Relaxed structures: WMo3Se2Te6

In WMo3Se2Te6, a fraction x of the Se atoms was replaced by S. Every composition used one cell of 12 atoms with 2 of these sites, and the atoms and the lattice relaxed.

WMo3S2Te6 (Pm), relaxed in rev-vdW-DF2 (VASP):
{"group": "Pm", "cell": {"a": 5.943, "b": 3.442, "c": 13.85, "beta": 90.02}, "sites": [["Mo", "1a", 0.3522, 0, 0.7449], ["Mo", "1a", 0.6718, 0, 0.2447], ["Mo", "1b", 0.8296, 0.5, 0.7441], ["S", "1a", 0.6742, 0, 0.6389], ["S", "1b", 0.8258, 0.5, 0.1387], ["Te", "1a", 0.3272, 0, 0.1126], ["Te", "1a", 0.3289, 0, 0.3753], ["Te", "1a", 0.6778, 0, 0.8837], ["Te", "1b", 0.1716, 0.5, 0.8753], ["Te", "1b", 0.1737, 0.5, 0.6125], ["Te", "1b", 0.8216, 0.5, 0.3847], ["W", "1b", 0.1456, 0.5, 0.2447]]}
